Relaxed structures: Sn7Ge7Si2

Biaxial strain was applied to Sn7Ge7Si2 in the (10-10) plane. Positive strain is tensile. Indices refer to the conventional cell of the ordered crystal (P3m1). The atoms and the rest of the lattice relaxed, so that the only stress is the imposed one.

Sn7Ge7Si2 (P3m1), relaxed in SOGGA (VASP):
{"group": "P3m1", "cell": {"a": 4.24, "c": 27.793}, "sites": [["Ge", "1a", 0, 0, 0.3273], ["Ge", "1b", "1/3", "2/3", 0.0459], ["Ge", "1b", "1/3", "2/3", 0.3011], ["Ge", "1b", "1/3", "2/3", 0.795], ["Ge", "1c", "2/3", "1/3", 0.1736], ["Ge", "1c", "2/3", "1/3", 0.5795], ["Ge", "1c", "2/3", "1/3", 0.6679], ["Si", "1a", 0, 0, 0.4146], ["Si", "1b", "1/3", "2/3", 0.9602], ["Sn", "1a", 0, 0, 0.8278], ["Sn", "1a", 0, 0, 0.9296], ["Sn", "1b", "1/3", "2/3", 0.2063], ["Sn", "1b", "1/3", "2/3", 0.4454], ["Sn", "1b", "1/3", "2/3", 0.5464], ["Sn", "1b", "1/3", "2/3", 0.7007], ["Sn", "1c", "2/3", "1/3", 0.0787]]}

Sn7Ge7Si2 (P3m1), -1% biaxial strain in the (10-10) plane, relaxed in r2SCAN (VASP):
{"group": "Cm", "cell": {"a": 7.429, "b": 4.222, "c": 27.735, "beta": 90.0}, "sites": [["Ge", "2a", 0.0009, 0, 0.6727], ["Ge", "2a", 0.1643, 0.5, 0.8263], ["Ge", "2a", 0.1646, 0.5, 0.4206], ["Ge", "2a", 0.1651, 0.5, 0.332], ["Ge", "2a", 0.333, 0, 0.2049], ["Ge", "2a", 0.3332, 0, 0.6991], ["Ge", "2a", 0.334, 0, 0.9539], ["Si", "2a", 0.0018, 0, 0.5854], ["Si", "2a", 0.3335, 0, 0.0398], ["Sn", "2a", 0.0017, 0, 0.1723], ["Sn", "2a", 0.002, 0, 0.0703], ["Sn", "2a", 0.1654, 0.5, 0.9214], ["Sn", "2a", 0.3329, 0, 0.794], ["Sn", "2a", 0.3334, 0, 0.4534], ["Sn", "2a", 0.3334, 0, 0.5547], ["Sn", "2a", 0.334, 0, 0.2994]]}

Sn7Ge7Si2 (P3m1), -1% biaxial strain in the (10-10) plane, relaxed in PBEsol (GPAW):
{"group": "Cm", "cell": {"a": 7.415, "b": 4.213, "c": 27.634, "beta": 90.0}, "sites": [["Ge", "2a", 0.0016, 0, 0.6728], ["Ge", "2a", 0.1641, 0.5, 0.8263], ["Ge", "2a", 0.1643, 0.5, 0.4208], ["Ge", "2a", 0.1648, 0.5, 0.3318], ["Ge", "2a", 0.3335, 0, 0.2048], ["Ge", "2a", 0.3337, 0, 0.699], ["Ge", "2a", 0.3338, 0, 0.954], ["Si", "2a", 0.002, 0, 0.585], ["Si", "2a", 0.3338, 0, 0.0403], ["Sn", "2a", 0.002, 0, 0.1723], ["Sn", "2a", 0.0022, 0, 0.0705], ["Sn", "2a", 0.1653, 0.5, 0.9215], ["Sn", "2a", 0.3326, 0, 0.7939], ["Sn", "2a", 0.3328, 0, 0.4534], ["Sn", "2a", 0.3333, 0, 0.2993], ["Sn", "2a", 0.3336, 0, 0.5545]]}

Sn7Ge7Si2 (P3m1), -1% biaxial strain in the (10-10) plane, relaxed in SOGGA (VASP):
{"group": "Cm", "cell": {"a": 7.389, "b": 4.197, "c": 27.516, "beta": 90.0}, "sites": [["Ge", "2a", 0.0022, 0, 0.6729], ["Ge", "2a", 0.1637, 0.5, 0.8262], ["Ge", "2a", 0.1638, 0.5, 0.4207], ["Ge", "2a", 0.1646, 0.5, 0.3319], ["Ge", "2a", 0.3332, 0, 0.2048], ["Ge", "2a", 0.3342, 0, 0.954], ["Ge", "2a", 0.3343, 0, 0.6988], ["Si", "2a", 0.0022, 0, 0.5852], ["Si", "2a", 0.3338, 0, 0.0401], ["Sn", "2a", 0.0018, 0, 0.1723], ["Sn", "2a", 0.0022, 0, 0.0703], ["Sn", "2a", 0.1656, 0.5, 0.9215], ["Sn", "2a", 0.3323, 0, 0.7938], ["Sn", "2a", 0.3324, 0, 0.4534], ["Sn", "2a", 0.3332, 0, 0.2994], ["Sn", "2a", 0.3337, 0, 0.5547]]}

Sn7Ge7Si2 (P3m1), -2% biaxial strain in the (10-10) plane, relaxed in r2SCAN (VASP):
{"group": "Cm", "cell": {"a": 7.47, "b": 4.18, "c": 27.455, "beta": 90.01}, "sites": [["Ge", "2a", 0.0035, 0, 0.327], ["Ge", "2a", 0.1613, 0.5, 0.1738], ["Ge", "2a", 0.1618, 0.5, 0.5793], ["Ge", "2a", 0.1628, 0.5, 0.6683], ["Ge", "2a", 0.3328, 0, 0.7954], ["Ge", "2a", 0.3346, 0, 0.3009], ["Ge", "2a", 0.3348, 0, 0.0462], ["Si", "2a", 0.0041, 0, 0.4148], ["Si", "2a", 0.3341, 0, 0.96], ["Sn", "2a", 0.0033, 0, 0.8277], ["Sn", "2a", 0.0042, 0, 0.9299], ["Sn", "2a", 0.1644, 0.5, 0.0785], ["Sn", "2a", 0.3317, 0, 0.2059], ["Sn", "2a", 0.3324, 0, 0.5467], ["Sn", "2a", 0.3336, 0, 0.7006], ["Sn", "2a", 0.334, 0, 0.4451]]}

Sn7Ge7Si2 (P3m1), -2% biaxial strain in the (10-10) plane, relaxed in PBEsol (GPAW):
{"group": "Cm", "cell": {"a": 7.47, "b": 4.171, "c": 27.355, "beta": 90.02}, "sites": [["Ge", "2a", 0.0033, 0, 0.327], ["Ge", "2a", 0.1607, 0.5, 0.1738], ["Ge", "2a", 0.1619, 0.5, 0.5791], ["Ge", "2a", 0.1624, 0.5, 0.6685], ["Ge", "2a", 0.3335, 0, 0.7954], ["Ge", "2a", 0.334, 0, 0.3012], ["Ge", "2a", 0.3351, 0, 0.0461], ["Si", "2a", 0.0043, 0, 0.4153], ["Si", "2a", 0.3335, 0, 0.9594], ["Sn", "2a", 0.0041, 0, 0.9296], ["Sn", "2a", 0.0043, 0, 0.8274], ["Sn", "2a", 0.1639, 0.5, 0.0783], ["Sn", "2a", 0.3318, 0, 0.206], ["Sn", "2a", 0.333, 0, 0.5469], ["Sn", "2a", 0.3337, 0, 0.7004], ["Sn", "2a", 0.3339, 0, 0.4454]]}

Sn7Ge7Si2 (P3m1), -2% biaxial strain in the (10-10) plane, relaxed in SOGGA (VASP):
{"group": "Cm", "cell": {"a": 7.446, "b": 4.155, "c": 27.238, "beta": 90.02}, "sites": [["Ge", "2a", 0.0035, 0, 0.3269], ["Ge", "2a", 0.1607, 0.5, 0.174], ["Ge", "2a", 0.1614, 0.5, 0.5791], ["Ge", "2a", 0.1622, 0.5, 0.6683], ["Ge", "2a", 0.3331, 0, 0.7954], ["Ge", "2a", 0.3341, 0, 0.3015], ["Ge", "2a", 0.3357, 0, 0.0461], ["Si", "2a", 0.0044, 0, 0.4151], ["Si", "2a", 0.3336, 0, 0.9596], ["Sn", "2a", 0.0041, 0, 0.8274], ["Sn", "2a", 0.0044, 0, 0.9298], ["Sn", "2a", 0.1643, 0.5, 0.0783], ["Sn", "2a", 0.3319, 0, 0.2061], ["Sn", "2a", 0.3326, 0, 0.5468], ["Sn", "2a", 0.3336, 0, 0.7003], ["Sn", "2a", 0.3339, 0, 0.4452]]}

Sn7Ge7Si2 (P3m1), -3% biaxial strain in the (10-10) plane, relaxed in r2SCAN (VASP):
{"group": "Cm", "cell": {"a": 7.514, "b": 4.137, "c": 27.175, "beta": 90.01}, "sites": [["Ge", "2a", 0.0052, 0, 0.3267], ["Ge", "2a", 0.1593, 0.5, 0.1741], ["Ge", "2a", 0.1597, 0.5, 0.5791], ["Ge", "2a", 0.1608, 0.5, 0.6685], ["Ge", "2a", 0.3329, 0, 0.7956], ["Ge", "2a", 0.3346, 0, 0.0463], ["Ge", "2a", 0.3354, 0, 0.3011], ["Si", "2a", 0.0063, 0, 0.4149], ["Si", "2a", 0.3342, 0, 0.9598], ["Sn", "2a", 0.0052, 0, 0.8276], ["Sn", "2a", 0.006, 0, 0.93], ["Sn", "2a", 0.1624, 0.5, 0.0783], ["Sn", "2a", 0.3315, 0, 0.2057], ["Sn", "2a", 0.3321, 0, 0.5468], ["Sn", "2a", 0.3334, 0, 0.7005], ["Sn", "2a", 0.3345, 0, 0.445]]}

Sn7Ge7Si2 (P3m1), -3% biaxial strain in the (10-10) plane, relaxed in PBEsol (GPAW):
{"group": "Cm", "cell": {"a": 7.529, "b": 4.128, "c": 27.076, "beta": 90.03}, "sites": [["Ge", "2a", 0.0056, 0, 0.3266], ["Ge", "2a", 0.1578, 0.5, 0.1742], ["Ge", "2a", 0.1589, 0.5, 0.5787], ["Ge", "2a", 0.1597, 0.5, 0.6685], ["Ge", "2a", 0.3332, 0, 0.7956], ["Ge", "2a", 0.3342, 0, 0.3018], ["Ge", "2a", 0.3356, 0, 0.0464], ["Si", "2a", 0.0067, 0, 0.4153], ["Si", "2a", 0.3347, 0, 0.9593], ["Sn", "2a", 0.0063, 0, 0.8274], ["Sn", "2a", 0.0074, 0, 0.9299], ["Sn", "2a", 0.1621, 0.5, 0.0783], ["Sn", "2a", 0.3311, 0, 0.2061], ["Sn", "2a", 0.3324, 0, 0.5467], ["Sn", "2a", 0.3335, 0, 0.7003], ["Sn", "2a", 0.3341, 0, 0.4448]]}

Sn7Ge7Si2 (P3m1), -3% biaxial strain in the (10-10) plane, relaxed in SOGGA (VASP):
{"group": "Cm", "cell": {"a": 7.512, "b": 4.113, "c": 26.96, "beta": 90.04}, "sites": [["Ge", "2a", 0.0053, 0, 0.3264], ["Ge", "2a", 0.1569, 0.5, 0.1745], ["Ge", "2a", 0.1591, 0.5, 0.5786], ["Ge", "2a", 0.16, 0.5, 0.6683], ["Ge", "2a", 0.333, 0, 0.7956], ["Ge", "2a", 0.3334, 0, 0.3023], ["Ge", "2a", 0.3359, 0, 0.0465], ["Si", "2a", 0.0071, 0, 0.415], ["Si", "2a", 0.3343, 0, 0.9595], ["Sn", "2a", 0.0066, 0, 0.8274], ["Sn", "2a", 0.0075, 0, 0.9302], ["Sn", "2a", 0.162, 0.5, 0.0784], ["Sn", "2a", 0.3307, 0, 0.2064], ["Sn", "2a", 0.3331, 0, 0.5465], ["Sn", "2a", 0.334, 0, 0.4443], ["Sn", "2a", 0.3342, 0, 0.7001]]}

Sn7Ge7Si2 (P3m1), -3% biaxial strain in the (10-10) plane, other dimensions held, relaxed in r2SCAN (VASP):
{"group": "Cm", "cell": {"a": 7.387, "b": 4.137, "c": 27.175, "beta": 90.0}, "sites": [["Ge", "2a", 0.0036, 0, 0.6732], ["Ge", "2a", 0.1615, 0.5, 0.8261], ["Ge", "2a", 0.1621, 0.5, 0.4208], ["Ge", "2a", 0.1632, 0.5, 0.3318], ["Ge", "2a", 0.333, 0, 0.2046], ["Ge", "2a", 0.3343, 0, 0.9538], ["Ge", "2a", 0.3347, 0, 0.6989], ["Si", "2a", 0.004, 0, 0.5853], ["Si", "2a", 0.3334, 0, 0.0401], ["Sn", "2a", 0.0035, 0, 0.1722], ["Sn", "2a", 0.0036, 0, 0.0702], ["Sn", "2a", 0.1639, 0.5, 0.9214], ["Sn", "2a", 0.3319, 0, 0.794], ["Sn", "2a", 0.3328, 0, 0.4535], ["Sn", "2a", 0.3339, 0, 0.5549], ["Sn", "2a", 0.334, 0, 0.2993]]}

Sn7Ge7Si2 (P3m1), -3% biaxial strain in the (10-10) plane, other dimensions held, relaxed in PBEsol (GPAW):
{"group": "Cm", "cell": {"a": 7.371, "b": 4.128, "c": 27.076, "beta": 90.0}, "sites": [["Ge", "2a", 0.0035, 0, 0.6733], ["Ge", "2a", 0.1609, 0.5, 0.8259], ["Ge", "2a", 0.1611, 0.5, 0.4211], ["Ge", "2a", 0.1635, 0.5, 0.3317], ["Ge", "2a", 0.3327, 0, 0.2045], ["Ge", "2a", 0.334, 0, 0.6986], ["Ge", "2a", 0.3356, 0, 0.9537], ["Si", "2a", 0.0042, 0, 0.585], ["Si", "2a", 0.3336, 0, 0.0405], ["Sn", "2a", 0.0034, 0, 0.1723], ["Sn", "2a", 0.004, 0, 0.0704], ["Sn", "2a", 0.1646, 0.5, 0.9214], ["Sn", "2a", 0.3317, 0, 0.7938], ["Sn", "2a", 0.332, 0, 0.4536], ["Sn", "2a", 0.3339, 0, 0.5549], ["Sn", "2a", 0.3345, 0, 0.2994]]}

Sn7Ge7Si2 (P3m1), -3% biaxial strain in the (10-10) plane, other dimensions held, relaxed in SOGGA (VASP):
{"group": "Cm", "cell": {"a": 7.344, "b": 4.113, "c": 26.96, "beta": 90.0}, "sites": [["Ge", "2a", 0.0036, 0, 0.6734], ["Ge", "2a", 0.1608, 0.5, 0.8257], ["Ge", "2a", 0.1614, 0.5, 0.4211], ["Ge", "2a", 0.1638, 0.5, 0.332], ["Ge", "2a", 0.3324, 0, 0.2046], ["Ge", "2a", 0.3338, 0, 0.6981], ["Ge", "2a", 0.3358, 0, 0.9537], ["Si", "2a", 0.0043, 0, 0.5853], ["Si", "2a", 0.3331, 0, 0.0403], ["Sn", "2a", 0.0031, 0, 0.1723], ["Sn", "2a", 0.0036, 0, 0.0702], ["Sn", "2a", 0.1647, 0.5, 0.9212], ["Sn", "2a", 0.3318, 0, 0.7935], ["Sn", "2a", 0.3324, 0, 0.4538], ["Sn", "2a", 0.3338, 0, 0.5553], ["Sn", "2a", 0.3349, 0, 0.2995]]}
